Relaxed structures: MgCd5Te6

In MgCd5Te6, one Te atom in 12 (site 1 of 3) was replaced by Cl, As or I. All runs used one cell of 24 atoms, in which the atoms and the lattice relaxed.

MgCd5Te6 (P-4m2), relaxed in r2SCAN:
{"group": "P-4m2", "cell": {"a": 4.631, "c": 19.583}, "sites": [["Cd", "1c", 0.5, 0.5, 0.5], ["Cd", "2e", 0, 0, 0.3323], ["Cd", "2f", 0.5, 0.5, 0.1647], ["Mg", "1a", 0, 0, 0], ["Te", "2g", 0, 0.5, 0.0805], ["Te", "2g", 0, 0.5, 0.4162], ["Te", "2g", 0, 0.5, 0.7515]]}

MgCd5Te6 (P-4m2), relaxed in PBEsol:
{"group": "P-4m2", "cell": {"a": 4.588, "c": 19.395}, "sites": [["Cd", "1c", 0.5, 0.5, 0.5], ["Cd", "2e", 0, 0, 0.3327], ["Cd", "2f", 0.5, 0.5, 0.1655], ["Mg", "1a", 0, 0, 0], ["Te", "2g", 0, 0.5, 0.0816], ["Te", "2g", 0, 0.5, 0.4164], ["Te", "2g", 0, 0.5, 0.7509]]}

MgCd5Te6 (P-4m2), relaxed in r2SCAN+D4:
{"group": "P-4m2", "cell": {"a": 4.612, "c": 19.499}, "sites": [["Cd", "1c", 0.5, 0.5, 0.5], ["Cd", "2e", 0, 0, 0.3324], ["Cd", "2f", 0.5, 0.5, 0.1647], ["Mg", "1a", 0, 0, 0], ["Te", "2g", 0, 0.5, 0.0804], ["Te", "2g", 0, 0.5, 0.4162], ["Te", "2g", 0, 0.5, 0.7515]]}

MgCd5Te6 (P-4m2), relaxed in HSE06:
{"group": "P-4m2", "cell": {"a": 4.632, "c": 19.614}, "sites": [["Cd", "1c", 0.5, 0.5, 0.5], ["Cd", "2e", 0, 0, 0.3323], ["Cd", "2f", 0.5, 0.5, 0.1646], ["Mg", "1a", 0, 0, 0], ["Te", "2g", 0, 0.5, 0.0804], ["Te", "2g", 0, 0.5, 0.4161], ["Te", "2g", 0, 0.5, 0.7515]]}

Cl substituting for Te (site 1 of 3) in MgCd5Te6 (P-4m2), 1 in 12, spin-polarized, relaxed in r2SCAN:
24
Lattice="-4.6349 4.6314 0 -4.6349 -4.6314 0 4.6349 0 19.5161" pbc="T T T"
Mg -4.635 0.011 0.025
Mg -4.635 4.621 0.025
Te -6.952 0 1.626
Te -2.317 0 1.626
Cd -2.336 -2.316 3.252
Cd -2.299 2.316 3.252
Cl -4.635 -2.316 4.828
Te -4.635 2.316 4.85
Cd -4.635 -0.026 6.449
Cd 0 0.026 6.449
Te -6.952 0 8.06
Te -2.317 0 8.06
Cd -2.309 -2.316 9.735
Cd -2.326 2.316 9.735
Te 0 -2.316 11.372
Te 0 2.316 11.361
Cd -4.635 -0.006 13.025
Cd 0 0.006 13.025
Te -2.317 0 14.669
Te 2.317 0 14.669
Cd -2.31 -2.316 16.313
Cd -2.325 2.316 16.313
Te 0 -2.316 17.989
Te 0 2.316 17.97

Cl substituting for Te (site 1 of 3) in MgCd5Te6 (P-4m2), 1 in 12, spin-polarized, relaxed in PBEsol:
24
Lattice="-4.5925 4.5875 0 -4.5925 -4.5875 0 4.5925 0 19.3297" pbc="T T T"
Mg -4.593 0.013 0.024
Mg -4.593 4.575 0.024
Te -6.889 0 1.631
Te -2.296 0 1.631
Cd -2.319 -2.294 3.238
Cd -2.273 2.294 3.238
Cl -4.593 -2.294 4.804
Te -4.593 2.294 4.814
Cd -4.593 -0.023 6.397
Cd 0 0.023 6.397
Te -6.889 0 7.99
Te -2.296 0 7.99
Cd -2.285 -2.294 9.641
Cd -2.308 2.294 9.641
Te 0 2.294 11.244
Te 0 -2.294 11.262
Cd -4.593 -0.008 12.892
Cd 0 0.008 12.892
Te -2.296 0 14.514
Te 2.296 0 14.514
Cd -2.287 -2.294 16.141
Cd -2.305 2.294 16.141
Te 0 -2.294 17.795
Te 0 2.294 17.772

Cl substituting for Te (site 1 of 3) in MgCd5Te6 (P-4m2), 1 in 12, spin-polarized, relaxed in r2SCAN+D4:
24
Lattice="-4.6164 4.6098 0 -4.6164 -4.6098 0 4.6164 0 19.4177" pbc="T T T"
Mg -4.616 0.011 0.029
Mg -4.616 4.599 0.029
Te -6.925 0 1.617
Te -2.308 0 1.617
Cd -2.33 -2.305 3.244
Cd -2.287 2.305 3.244
Cl -4.616 -2.305 4.801
Te -4.616 2.305 4.829
Cd -4.616 -0.035 6.41
Cd 0 0.035 6.41
Te -6.925 0 8.017
Te -2.308 0 8.017
Cd -2.299 -2.305 9.682
Cd -2.318 2.305 9.682
Te 0 -2.305 11.315
Te 0 2.305 11.302
Cd -4.616 -0.007 12.958
Cd 0 0.007 12.958
Te -2.308 0 14.594
Te 2.308 0 14.594
Cd -2.301 -2.305 16.232
Cd -2.316 2.305 16.232
Te 0 -2.305 17.899
Te 0 2.305 17.88

As substituting for Te (site 1 of 3) in MgCd5Te6 (P-4m2), 1 in 12, spin-polarized, relaxed in r2SCAN:
24
Lattice="-4.5686 4.5631 0 -4.5686 -4.5631 0 4.5686 0 19.7591" pbc="T T T"
Mg -4.569 0.019 0.058
Mg -4.569 4.544 0.058
Te -6.853 0 1.657
Te -2.284 0 1.657
Cd -2.44 -2.282 3.372
Cd -2.128 2.282 3.372
As -4.569 -2.282 4.914
Te -4.569 2.282 4.916
Cd -4.569 -0.155 6.443
Cd 0 0.155 6.443
Te -6.853 0 8.157
Te -2.284 0 8.157
Cd -2.263 -2.282 9.825
Cd -2.306 2.282 9.825
Te 0 -2.282 11.522
Te 0 2.282 11.486
Cd -4.569 -0.016 13.179
Cd 0 0.016 13.179
Te -2.284 0 14.846
Te 2.284 0 14.846
Cd -2.271 -2.282 16.526
Cd -2.298 2.282 16.526
Te 0 -2.282 18.211
Te 0 2.282 18.177

As substituting for Te (site 1 of 3) in MgCd5Te6 (P-4m2), 1 in 12, spin-polarized, relaxed in PBEsol:
24
Lattice="-4.5251 4.5199 0 -4.5251 -4.5199 0 4.5251 0 19.5785" pbc="T T T"
Mg -4.525 0.019 0.057
Mg -4.525 4.501 0.057
Te -6.788 0 1.666
Te -2.263 0 1.666
Cd -2.411 -2.26 3.357
Cd -2.114 2.26 3.357
As -4.525 -2.26 4.881
Te -4.525 2.26 4.883
Cd -4.525 -0.147 6.393
Cd 0 0.147 6.393
Te -6.788 0 8.085
Te -2.263 0 8.085
Cd -2.242 -2.26 9.735
Cd -2.283 2.26 9.735
Te 0 -2.26 11.411
Te 0 2.26 11.377
Cd -4.525 -0.015 13.05
Cd 0 0.015 13.05
Te -2.263 0 14.698
Te 2.263 0 14.698
Cd -2.249 -2.26 16.358
Cd -2.276 2.26 16.358
Te 0 -2.26 18.023
Te 0 2.26 17.988

As substituting for Te (site 1 of 3) in MgCd5Te6 (P-4m2), 1 in 12, spin-polarized, relaxed in r2SCAN+D4:
24
Lattice="-4.5482 4.541 0 -4.5482 -4.541 0 4.5482 0 19.6925" pbc="T T T"
Mg -4.548 0.019 0.059
Mg -4.548 4.522 0.059
Te -6.822 0 1.652
Te -2.274 0 1.652
Cd -2.426 -2.271 3.362
Cd -2.122 2.271 3.362
As -4.548 -2.271 4.893
Te -4.548 2.271 4.901
Cd -4.548 -0.155 6.421
Cd 0 0.155 6.421
Te -6.822 0 8.129
Te -2.274 0 8.129
Cd -2.251 -2.271 9.791
Cd -2.298 2.271 9.791
Te 0 2.271 11.444
Te 0 -2.271 11.483
Cd -4.548 -0.017 13.134
Cd 0 0.017 13.134
Te -2.274 0 14.795
Te 2.274 0 14.795
Cd -2.26 -2.271 16.471
Cd -2.288 2.271 16.471
Te 0 2.271 18.117
Te 0 -2.271 18.152

I substituting for Te (site 1 of 3) in MgCd5Te6 (P-4m2), 1 in 12, relaxed in r2SCAN:
24
Lattice="-4.687 4.6527 0 -4.687 -4.6527 0 4.687 0 19.758" pbc="T T T"
Te -7.031 0 1.5
Te -2.344 0 1.5
Cd -2.213 -2.326 3.106
Cd -2.474 2.326 3.106
I -4.687 -2.326 4.896
Te -4.687 2.326 4.888
Cd 0 -0.162 6.739
Cd -4.687 0.162 6.739
Te -7.031 0 8.296
Te -2.344 0 8.296
Cd -2.359 -2.326 9.975
Cd -2.328 2.326 9.975
Te 0 -2.326 11.555
Te 0 2.326 11.582
Cd -4.687 0.011 13.226
Cd 0 -0.011 13.226
Te -2.344 0 14.842
Te 2.344 0 14.842
Cd -2.351 -2.326 16.482
Cd -2.336 2.326 16.482
Te 0 -2.326 18.119
Te 0 2.326 18.138
Mg -4.687 0.011 19.672
Mg 0 -0.011 19.672

I substituting for Te (site 1 of 3) in MgCd5Te6 (P-4m2), 1 in 12, relaxed in PBEsol:
24
Lattice="-4.6394 4.6072 0 -4.6394 -4.6072 0 4.6394 0 19.557" pbc="T T T"
Te -6.959 0 1.515
Te -2.32 0 1.515
Cd -2.202 -2.304 3.105
Cd -2.438 2.304 3.105
I -4.639 -2.304 4.863
Te -4.639 2.304 4.855
Cd 0 -0.142 6.662
Cd -4.639 0.142 6.662
Te -6.959 0 8.211
Te -2.32 0 8.211
Cd -2.333 -2.304 9.865
Cd -2.306 2.304 9.865
Te 0 -2.304 11.43
Te 0 2.304 11.454
Cd -4.639 0.01 13.081
Cd 0 -0.01 13.081
Te -2.32 0 14.678
Te 2.32 0 14.678
Cd -2.328 -2.304 16.3
Cd -2.312 2.304 16.3
Te 0 -2.304 17.915
Te 0 2.304 17.935
Mg -4.639 0.01 19.478
Mg 0 -0.01 19.478

I substituting for Te (site 1 of 3) in MgCd5Te6 (P-4m2), 1 in 12, relaxed in r2SCAN+D4:
24
Lattice="-4.6675 4.6315 0 -4.6675 -4.6315 0 4.6675 0 19.6644" pbc="T T T"
Te -7.001 0 1.494
Te -2.334 0 1.494
Cd -2.209 -2.316 3.098
Cd -2.458 2.316 3.098
I -4.667 -2.316 4.876
Te -4.667 2.316 4.865
Cd 0 -0.154 6.7
Cd -4.667 0.154 6.7
Te -7.001 0 8.254
Te -2.334 0 8.254
Cd -2.349 -2.316 9.925
Cd -2.318 2.316 9.925
Te 0 -2.316 11.497
Te 0 2.316 11.526
Cd -4.667 0.012 13.163
Cd 0 -0.012 13.163
Te -2.334 0 14.771
Te 2.334 0 14.771
Cd -2.342 -2.316 16.405
Cd -2.325 2.316 16.405
Te 0 -2.316 18.034
Te 0 2.316 18.055
Mg -4.667 0.011 19.582
Mg 0 -0.011 19.582

I substituting for Te (site 1 of 3) in MgCd5Te6 (P-4m2), 1 in 12, relaxed in HSE06:
24
Lattice="-4.6912 4.6599 0 -4.6912 -4.6599 0 4.6912 0 19.8182" pbc="T T T"
Te -7.037 0 1.486
Te -2.346 0 1.486
Cd -2.206 -2.33 3.104
Cd -2.486 2.33 3.104
I -4.691 -2.33 4.877
Te -4.691 2.33 4.9
Cd 0 -0.158 6.759
Cd -4.691 0.158 6.759
Te -7.037 0 8.329
Te -2.346 0 8.329
Cd -2.361 -2.33 10.018
Cd -2.33 2.33 10.018
Te 0 -2.33 11.621
Te 0 2.33 11.648
Cd -4.691 0.011 13.276
Cd 0 -0.011 13.276
Te -2.346 0 14.9
Te 2.346 0 14.9
Cd -2.355 -2.33 16.53
Cd -2.336 2.33 16.53
Te 0 -2.33 18.16
Te 0 2.33 18.184
Mg -4.691 0.013 19.719
Mg 0 -0.013 19.719
